Relaxed structures: La2AsSe

One point defect at a time was put into La2AsSe: As vacancy; Se vacancy; La vacancy (next to 2 As and 4 Se). The perfect cell has 32 atoms. Its lattice was held, and the atoms relaxed.

A neutral As vacancy in La2AsSe (Pmmn), 32-atom cell, relaxed in r2SCAN:
{"group": "Fmm2", "cell": {"a": 12.304, "b": 17.391, "c": 17.436}, "sites": [["As", "4a", 0, 0, 0.8134], ["As", "8c", 0, 0.249, 0.3138], ["As", "16e", 0.2489, 0.1244, 0.1869], ["La", "8b", 0.25, 0.25, 0.0657], ["La", "8b", 0.25, 0.25, 0.3091], ["La", "8c", 0, 0.1252, 0.6903], ["La", "8c", 0, 0.1252, 0.9341], ["La", "8c", 0, 0.1279, 0.1884], ["La", "8c", 0, 0.1279, 0.4364], ["La", "8d", 0.2446, 0, 0.8091], ["La", "8d", 0.25, 0, 0.5664], ["Se", "4a", 0, 0, 0.0625], ["Se", "4a", 0, 0, 0.5605], ["Se", "8c", 0, 0.2499, 0.0619], ["Se", "16e", 0.2492, 0.1244, 0.4379]]}

A neutral As vacancy in La2AsSe (Pmmn), 32-atom cell, relaxed in PBEsol:
{"group": "Fmm2", "cell": {"a": 12.13, "b": 17.163, "c": 17.171}, "sites": [["As", "4a", 0, 0, 0.8133], ["As", "8c", 0, 0.249, 0.3136], ["As", "16e", 0.249, 0.1244, 0.187], ["La", "8b", 0.25, 0.25, 0.0648], ["La", "8b", 0.25, 0.25, 0.3098], ["La", "8c", 0, 0.1252, 0.9352], ["La", "8c", 0, 0.1252, 0.6895], ["La", "8c", 0, 0.1276, 0.1879], ["La", "8c", 0, 0.1279, 0.4374], ["La", "8d", 0.2451, 0, 0.8097], ["La", "8d", 0.2499, 0, 0.5653], ["Se", "4a", 0, 0, 0.0628], ["Se", "4a", 0, 0, 0.5609], ["Se", "8c", 0, 0.2498, 0.0623], ["Se", "16e", 0.2492, 0.1245, 0.4376]]}

A neutral Se vacancy in La2AsSe (Pmmn), 32-atom cell, relaxed in r2SCAN:
{"group": "Fmm2", "cell": {"a": 12.304, "b": 17.391, "c": 17.436}, "sites": [["As", "4a", 0, 0, 0.3142], ["As", "4a", 0, 0, 0.8134], ["As", "8c", 0, 0.2499, 0.3137], ["As", "16e", 0.2493, 0.1247, 0.6858], ["La", "8b", 0.25, 0.25, 0.0665], ["La", "8b", 0.25, 0.25, 0.3093], ["La", "8c", 0, 0.1248, 0.9342], ["La", "8c", 0, 0.1249, 0.1906], ["La", "8c", 0, 0.1258, 0.4326], ["La", "8c", 0, 0.1262, 0.6921], ["La", "8d", 0.2479, 0, 0.0662], ["La", "8d", 0.2499, 0, 0.309], ["Se", "4a", 0, 0, 0.0617], ["Se", "8c", 0, 0.2494, 0.5615], ["Se", "16e", 0.2495, 0.1249, 0.4386]]}

A neutral Se vacancy in La2AsSe (Pmmn), 32-atom cell, relaxed in PBEsol:
{"group": "Fmm2", "cell": {"a": 12.13, "b": 17.163, "c": 17.171}, "sites": [["As", "4a", 0, 0, 0.3141], ["As", "4a", 0, 0, 0.8132], ["As", "8c", 0, 0.25, 0.8135], ["As", "16e", 0.2493, 0.1247, 0.686], ["La", "8b", 0.25, 0.25, 0.0655], ["La", "8b", 0.25, 0.25, 0.31], ["La", "8c", 0, 0.1247, 0.9353], ["La", "8c", 0, 0.125, 0.1897], ["La", "8c", 0, 0.1261, 0.4332], ["La", "8c", 0, 0.1261, 0.6916], ["La", "8d", 0.247, 0, 0.0654], ["La", "8d", 0.2499, 0, 0.3098], ["Se", "4a", 0, 0, 0.0621], ["Se", "8c", 0, 0.2492, 0.5618], ["Se", "16e", 0.2494, 0.1248, 0.4383]]}

A neutral La vacancy (next to 2 As and 4 Se) in La2AsSe (Pmmn), 32-atom cell, relaxed in r2SCAN:
{"group": "Fmm2", "cell": {"a": 12.304, "b": 17.391, "c": 17.436}, "sites": [["As", "8b", 0.25, 0.25, 0.0643], ["As", "8c", 0, 0.125, 0.9362], ["As", "8c", 0, 0.1276, 0.4384], ["As", "8d", 0.2498, 0, 0.5635], ["La", "4a", 0, 0, 0.0608], ["La", "4a", 0, 0, 0.5552], ["La", "4a", 0, 0, 0.8172], ["La", "8c", 0, 0.2468, 0.3174], ["La", "8c", 0, 0.2496, 0.0594], ["La", "16e", 0.2469, 0.1239, 0.4397], ["La", "16e", 0.2471, 0.1236, 0.1848], ["Se", "8b", 0.25, 0.25, 0.3114], ["Se", "8c", 0, 0.1248, 0.6889], ["Se", "8c", 0, 0.1266, 0.1867], ["Se", "8d", 0.2457, 0, 0.8105]]}

A neutral La vacancy (next to 2 As and 4 Se) in La2AsSe (Pmmn), 32-atom cell, relaxed in PBEsol:
{"group": "Fmm2", "cell": {"a": 12.13, "b": 17.163, "c": 17.171}, "sites": [["As", "8b", 0.25, 0.25, 0.0641], ["As", "8c", 0, 0.125, 0.9364], ["As", "8c", 0, 0.1269, 0.4377], ["As", "8d", 0.2498, 0, 0.5634], ["La", "4a", 0, 0, 0.0614], ["La", "4a", 0, 0, 0.5565], ["La", "4a", 0, 0, 0.8163], ["La", "8c", 0, 0.2473, 0.3163], ["La", "8c", 0, 0.2498, 0.0599], ["La", "16e", 0.2473, 0.124, 0.439], ["La", "16e", 0.2474, 0.1238, 0.1855], ["Se", "8b", 0.25, 0.25, 0.3117], ["Se", "8c", 0, 0.1247, 0.6885], ["Se", "8c", 0, 0.126, 0.1871], ["Se", "8d", 0.2473, 0, 0.8108]]}
